Relaxed structures: Nb2V2C3

The amount of Cr in Nb2V2C3 was varied, by putting it in place of one V atom in cells of 35, 21 and 14 atoms. In each cell the atoms and the lattice relaxed.

Nb2V2C3 (C2/m), relaxed in r2SCAN+rVV10:
{"group": "C2/m", "cell": {"a": 10.37, "b": 3.066, "c": 5.206, "beta": 106.63}, "sites": [["C", "2a", 0, 0, 0], ["C", "4i", 0.2479, 0, 0.7446], ["Nb", "4i", 0.1166, 0.5, 0.8554], ["V", "4i", 0.147, 0, 0.3491]]}

Cr substituting for V in Nb2V2C3 (C2/m), 10% Cr, relaxed in r2SCAN:
35
Lattice="-5.1914 4.6065 0.0207 -3.698 -4.6071 -4.9736 -1.4944 -6.1427 4.9944" pbc="T T T"
C -8.877 0 -4.918
Nb -5.115 -3.071 -4.237
C -6.652 -1.548 -3.687
V -7.88 -3.072 -3.221
Cr -7.802 0 -3.248
V -6.223 -4.609 -1.707
V -6.212 -1.53 -1.721
V -6.213 1.527 -1.72
C -2.236 -1.536 -1.262
C -7.453 0 -1.276
C -7.437 -6.145 -1.243
C -7.441 -3.067 -1.247
Nb -3.77 -6.137 -0.713
Nb -8.959 -4.607 -0.676
Nb -3.77 -3.074 -0.715
Nb -3.766 -0.001 -0.7
C -5.191 -7.677 0.026
C -5.195 -4.607 0.02
C -5.197 -1.539 0.016
C -5.192 1.536 0.015
Nb -6.619 -3.07 0.743
Nb -1.421 -1.54 0.735
Nb -6.627 0 0.735
Nb -6.627 -6.143 0.754
C -2.953 -6.139 1.289
C -8.145 -4.596 1.308
C -2.956 -3.071 1.282
C -2.948 -0.002 1.294
V -4.18 -7.673 1.758
V -4.18 -4.609 1.756
V -4.183 -1.539 1.753
V -2.498 -6.141 3.273
V -2.504 -3.07 3.261
C -3.73 -4.61 3.734
Nb -5.26 -3.072 4.295

Cr substituting for V in Nb2V2C3 (C2/m), 10% Cr, relaxed in PBEsol:
35
Lattice="-5.1487 4.573 0.0042 -3.6833 -4.5736 -4.9638 -1.4664 -6.098 4.9683" pbc="T T T"
C -3.672 -4.573 -4.93
Nb -5.093 -3.048 -4.241
C -6.612 -1.534 -3.691
Cr -7.765 0 -3.251
V -7.835 -3.048 -3.226
V -6.166 -4.576 -1.726
V -6.155 -1.52 -1.739
V -6.156 1.517 -1.738
C -7.377 -6.1 -1.261
C -7.38 -3.046 -1.265
C -2.218 -1.525 -1.264
C -7.393 0 -1.295
Nb -3.735 -6.094 -0.715
Nb -8.881 -4.574 -0.696
Nb -3.736 -3.051 -0.717
Nb -3.731 -0.001 -0.703
C -5.149 -7.621 0.009
C -5.152 -4.574 0.003
C -5.154 -1.527 -0.001
C -5.15 1.524 -0.001
Nb -6.574 -6.098 0.723
Nb -6.568 -3.048 0.713
Nb -1.413 -1.529 0.721
Nb -6.575 0 0.703
C -2.927 -6.096 1.275
C -8.078 -4.566 1.277
C -2.93 -3.049 1.268
C -2.924 -0.002 1.279
V -4.149 -7.619 1.743
V -4.15 -4.576 1.741
V -4.154 -1.527 1.739
V -2.457 -6.097 3.245
V -2.464 -3.048 3.233
C -3.685 -4.576 3.706
Nb -5.197 -3.05 4.266

Cr substituting for V in Nb2V2C3 (C2/m), 10% Cr, relaxed in r2SCAN+rVV10:
35
Lattice="-5.1826 4.596 0.0202 -3.6921 -4.5964 -4.9612 -1.4915 -6.1286 4.9817" pbc="T T T"
C -8.863 0 -4.906
Nb -5.106 -3.063 -4.219
C -6.643 -1.544 -3.679
V -7.871 -3.064 -3.213
Cr -7.794 0 -3.239
V -6.209 -4.599 -1.704
V -6.197 -1.526 -1.718
V -6.199 1.524 -1.718
C -2.23 -1.533 -1.258
C -7.439 0 -1.272
C -7.422 -6.131 -1.239
C -7.426 -3.06 -1.243
Nb -3.764 -6.123 -0.719
Nb -8.944 -4.597 -0.682
Nb -3.764 -3.067 -0.721
Nb -3.76 -0.001 -0.705
C -5.182 -7.659 0.025
C -5.187 -4.597 0.019
C -5.189 -1.536 0.015
C -5.184 1.532 0.015
Nb -6.608 -3.063 0.748
Nb -1.418 -1.537 0.74
Nb -6.615 0.001 0.74
Nb -6.615 -6.129 0.758
C -2.95 -6.125 1.285
C -8.134 -4.586 1.302
C -2.953 -3.063 1.277
C -2.945 -0.002 1.289
V -4.18 -1.536 1.749
V -4.177 -7.656 1.754
V -4.177 -4.599 1.752
V -2.489 -6.127 3.265
V -2.496 -3.063 3.252
C -3.721 -4.6 3.727
Nb -5.251 -3.066 4.276

Cr substituting for V in Nb2V2C3 (C2/m), 10% Cr, relaxed in HSE06:
35
Lattice="-5.1543 4.5745 0.0345 -3.6582 -4.575 -4.9308 -1.4977 -6.1006 4.9664" pbc="T T T"
C -8.795 -0.001 -4.861
Nb -5.061 -3.052 -4.199
C -6.595 -1.547 -3.643
V -7.812 -3.051 -3.18
Cr -7.714 0.001 -3.209
V -6.182 -4.578 -1.677
V -6.168 -1.521 -1.692
V -6.173 1.515 -1.692
C -2.215 -1.525 -1.251
C -7.381 -6.102 -1.218
C -7.384 -3.045 -1.222
C -7.394 -0.003 -1.245
Nb -3.741 -6.093 -0.697
Nb -3.742 -3.054 -0.698
Nb -3.739 -0.001 -0.679
Nb -8.895 -4.573 -0.648
C -5.158 -7.621 0.041
C -5.162 -4.577 0.036
C -5.161 -1.529 0.029
C -5.156 1.525 0.027
Nb -1.406 -1.531 0.732
Nb -6.582 0.001 0.75
Nb -6.594 -6.101 0.767
Nb -6.574 -3.048 0.753
C -2.938 -6.096 1.294
C -8.092 -4.552 1.321
C -2.941 -3.05 1.284
C -2.93 -0.004 1.298
V -4.155 -7.619 1.757
V -4.151 -4.578 1.755
V -4.152 -1.53 1.75
V -2.5 -3.047 3.248
V -2.495 -6.099 3.262
C -3.711 -4.58 3.718
Nb -5.237 -3.053 4.282

Cr substituting for V in Nb2V2C3 (C2/m), 16.7% Cr, relaxed in r2SCAN:
21
Lattice="-1.5044 -3.0679 4.9877 3.6881 1.5349 4.9569 -5.1932 4.6036 0.0323" pbc="T T T"
C 0.008 0.001 0.033
Nb -1.419 1.533 0.743
C -2.957 3.058 1.292
Cr -4.104 4.609 1.733
V -2.537 0 3.272
V -2.525 3.075 3.257
C 1.431 0.001 3.673
C -3.753 1.54 3.731
Nb -0.078 1.532 4.248
Nb -0.082 -1.532 4.252
C -1.507 0.001 4.986
C -1.508 3.068 4.986
Nb -2.943 1.538 5.725
Nb -2.932 4.602 5.721
C 0.733 -1.52 6.247
C 0.738 1.534 6.248
V -0.495 0.001 6.711
V -0.496 3.066 6.714
V 1.174 -1.538 8.219
C -0.061 -0.004 8.691
Nb -1.589 1.538 9.253

Cr substituting for V in Nb2V2C3 (C2/m), 16.7% Cr, relaxed in PBEsol:
21
Lattice="-1.4771 -3.0459 4.9619 3.6733 1.5237 4.9468 -5.1508 4.57 0.0161" pbc="T T T"
C 0.008 0.001 0.032
Nb -1.412 1.523 0.729
C -2.932 3.038 1.278
Cr -4.082 4.575 1.719
V -2.494 0.001 3.243
V -2.485 3.051 3.23
C 1.434 0.001 3.66
C -3.708 1.527 3.704
Nb -0.063 -1.521 4.241
Nb -0.059 1.521 4.236
C -1.479 0.001 4.961
C -1.48 3.045 4.96
Nb -2.904 1.526 5.685
Nb -2.896 4.568 5.68
C 0.743 -1.513 6.224
C 0.748 1.523 6.223
V -0.479 0 6.688
V -0.481 3.044 6.69
V 1.2 -1.526 8.183
C -0.031 -0.003 8.654
Nb -1.541 1.525 9.214

Cr substituting for V in Nb2V2C3 (C2/m), 16.7% Cr, relaxed in r2SCAN+rVV10:
21
Lattice="-1.5019 -3.0607 4.9747 3.6819 1.5314 4.9439 -5.1847 4.5931 0.0324" pbc="T T T"
C 0.008 0.002 0.033
Nb -1.416 1.53 0.749
C -2.954 3.051 1.286
Cr -4.101 4.599 1.729
V -2.518 3.068 3.248
V -2.529 0 3.263
C 1.431 0.001 3.665
C -3.745 1.536 3.724
Nb -0.083 -1.528 4.233
Nb -0.078 1.528 4.23
C -1.504 0.001 4.973
C -1.505 3.061 4.973
Nb -2.937 1.535 5.718
Nb -2.927 4.592 5.715
C 0.73 -1.517 6.229
C 0.735 1.53 6.23
V -0.498 0.001 6.695
V -0.499 3.06 6.697
V 1.175 -1.535 8.198
C -0.059 -0.004 8.671
Nb -1.587 1.534 9.221

Cr substituting for V in Nb2V2C3 (C2/m), 16.7% Cr, relaxed in HSE06:
21
Lattice="-1.5058 -3.0463 4.9601 3.6478 1.5245 4.9165 -5.1543 4.5715 0.0455" pbc="T T T"
C 0.012 0.002 0.033
Nb -1.405 1.52 0.739
C -2.941 3.026 1.292
Cr -4.055 4.578 1.732
V -2.519 3.051 3.243
V -2.534 0.001 3.26
C 1.416 0.001 3.648
C -3.734 1.528 3.714
Nb -0.093 -1.521 4.227
Nb -0.088 1.521 4.223
C -1.511 0.004 4.959
C -1.512 3.044 4.958
Nb -2.947 1.528 5.696
Nb -2.922 4.573 5.692
C 0.711 -1.497 6.207
C 0.715 1.523 6.211
V -0.508 0.002 6.67
V -0.509 3.045 6.672
V 1.138 -1.527 8.163
C -0.08 -0.003 8.635
Nb -1.602 1.526 9.201

Cr substituting for V in Nb2V2C3 (C2/m), 25% Cr, relaxed in r2SCAN:
14
Lattice="5.1982 -1.5316 -0.0477 -1.5209 3.065 4.98 -1.5212 -3.0626 4.9785" pbc="T T T"
C 0.008 0 0.035
C 2.243 -1.542 1.246
Cr 1.093 0.002 1.682
V 2.634 -1.526 3.217
C 1.411 0.007 3.661
Nb -0.101 -1.526 4.234
Nb -0.092 1.528 4.235
C 3.672 -1.53 4.927
Nb 2.238 -3.063 5.688
Nb 2.251 0.003 5.677
C 0.717 -1.519 6.229
V -0.516 -0.002 6.694
V 1.15 -1.534 8.202
C -0.092 -0.003 8.668

Cr substituting for V in Nb2V2C3 (C2/m), 25% Cr, relaxed in PBEsol:
14
Lattice="5.1588 -1.52 -0.0333 -1.4959 3.0415 4.953 -1.4961 -3.0395 4.9517" pbc="T T T"
C 0.007 -0.001 0.033
C 2.225 -1.528 1.246
Cr 1.072 0.002 1.685
V 2.635 -1.516 3.204
C 1.413 0.006 3.649
Nb -0.083 -1.515 4.219
Nb -0.075 1.517 4.22
C 3.658 -1.519 4.915
Nb 2.235 -3.039 5.663
Nb 2.244 0.002 5.651
C 0.728 -1.511 6.202
V -0.501 -0.002 6.668
V 1.171 -1.522 8.163
C -0.065 -0.003 8.63

Cr substituting for V in Nb2V2C3 (C2/m), 25% Cr, relaxed in r2SCAN+rVV10:
14
Lattice="5.1897 -1.5281 -0.0475 -1.5183 3.0581 4.9676 -1.5187 -3.0556 4.966" pbc="T T T"
C 0.008 0 0.035
C 2.237 -1.539 1.241
Cr 1.087 0.002 1.679
V 2.633 -1.522 3.208
C 1.41 0.007 3.654
Nb -0.101 -1.522 4.216
Nb -0.092 1.524 4.217
C 3.666 -1.527 4.914
Nb 2.235 -3.056 5.681
Nb 2.247 0.003 5.67
C 0.714 -1.516 6.212
V -0.519 -0.002 6.679
V 1.152 -1.53 8.181
C -0.09 -0.003 8.648

Cr substituting for V in Nb2V2C3 (C2/m), 25% Cr, relaxed in HSE06:
14
Lattice="5.1624 -1.5211 -0.0634 -1.5257 3.0443 4.9506 -1.5256 -3.04 4.948" pbc="T T T"
C 0.009 0.002 0.037
C 2.225 -1.542 1.231
Cr 1.104 -0.001 1.661
V 2.595 -1.515 3.189
C 1.393 0.01 3.634
Nb -0.111 -1.511 4.201
Nb -0.104 1.517 4.204
C 3.627 -1.522 4.88
Nb 2.195 -3.042 5.646
Nb 2.22 0.006 5.634
C 0.692 -1.496 6.185
V -0.537 -0.002 6.646
V 1.114 -1.521 8.145
C -0.118 -0.004 8.605
